Crystal record: Co7Zn5C3 (Pmma)

The starting structure is that of Ir7Zn5B3 (Pmma), with Ir replaced by Co, and B replaced by C.

VASP relaxed the atoms and the lattice in PBE, with PBE PAW potentials (C, Co, Zn), a 520 eV cutoff, Gaussian smearing of 0.1 eV and 3×10×2 k-points along the computed cell's own vectors. The spins are collinear and spin–orbit coupling is left out, so no moment has an orbital part. An atom's moment is the part within a sphere round it, so the atoms' moments needn't add up to the cell's. In a test, a search of spin orders like the one below ended with antiparallel spins for three in four known antiferromagnets, and with parallel ones for seven in eight ferromagnets.

Computing times, on virtual CPUs of a shared Intel Xeon server
Method | k-points | Work | Runs | Total CPU time
PBE (VASP) | 3×10×2 | 1 cell of 30 atoms, relaxed | 5 | 9.2 h
A total includes any relaxation, mostly from another method's geometry, and further runs for band edges, spin states, other properties or references, whose cells and meshes can differ.

The PBE formation energy is against the pure elements, each relaxed by the same method, and has no fitted corrections. In a test on known compounds, such values lay typically 0.05 eV per atom from measured enthalpies, and over 0.18 in one case of ten.

Net spin moment of the 30-atom cell: PBE gives 0.37 μB
Formation energy: PBE gives 0.060 eV/atom
Volume: PBE gives 10.47 Å³ per atom

In PBE the state given has parallel spins, and no gap or one of under 0.1 eV. Its spins started with sizes of 2.5 μB on Co. The crystal was first relaxed from a start with parallel spins, and two other patterns of signs were then tried at that geometry. The first state is the one given. The nearest other had no atom with a moment of 0.1 μB or more, with a net moment of 0.00 μB for this cell, and lay within 1 meV per atom of Co of it, above or below. So small a difference leaves the true order open. The relaxation kept the symmetry of the atoms and their starting spins. Any distortions of under 0.02 Å were then averaged out.

As the formation energy is positive, the crystal is unstable against its elements in this method.

The crystal is orthorhombic (Pmma). Its 30-atom cell in POSCAR format:
Co7Zn5C3
1.0
10.1065 0 0
0 2.5983 0
0 0 11.9658
C Co Zn
6 14 10
Direct
0.25 0.5 0.9467
0.75 0.5 0.0533
0.3809 0.5 0.4219
0.6191 0.5 0.5781
0.1191 0.5 0.4219
0.8809 0.5 0.5781
0.5 0 0.5
0 0 0.5
0.25 0 0.8237
0.75 0 0.1763
0.25 0 0.4825
0.75 0 0.5175
0.3723 0 0.0072
0.6277 0 0.9928
0.1277 0 0.0072
0.8723 0 0.9928
0.3979 0 0.3091
0.6021 0 0.6909
0.1021 0 0.3091
0.8979 0 0.6909
0.25 0.5 0.1706
0.75 0.5 0.8294
0.9857 0.5 0.147
0.0143 0.5 0.853
0.5143 0.5 0.147
0.4857 0.5 0.853
0.8739 0.5 0.3381
0.1261 0.5 0.6619
0.6261 0.5 0.3381
0.3739 0.5 0.6619

Spin moments in μB, in the same order of atoms:
PBE: 0.00 0.00 0.00 0.00 0.00 0.00 0.20 0.20 −0.02 −0.02 0.07 0.07 −0.01 −0.01 −0.01 −0.01 −0.02 −0.02 −0.02 −0.02 0.00 0.00 0.00 0.00 0.00 0.00 0.00 0.00 0.00 0.00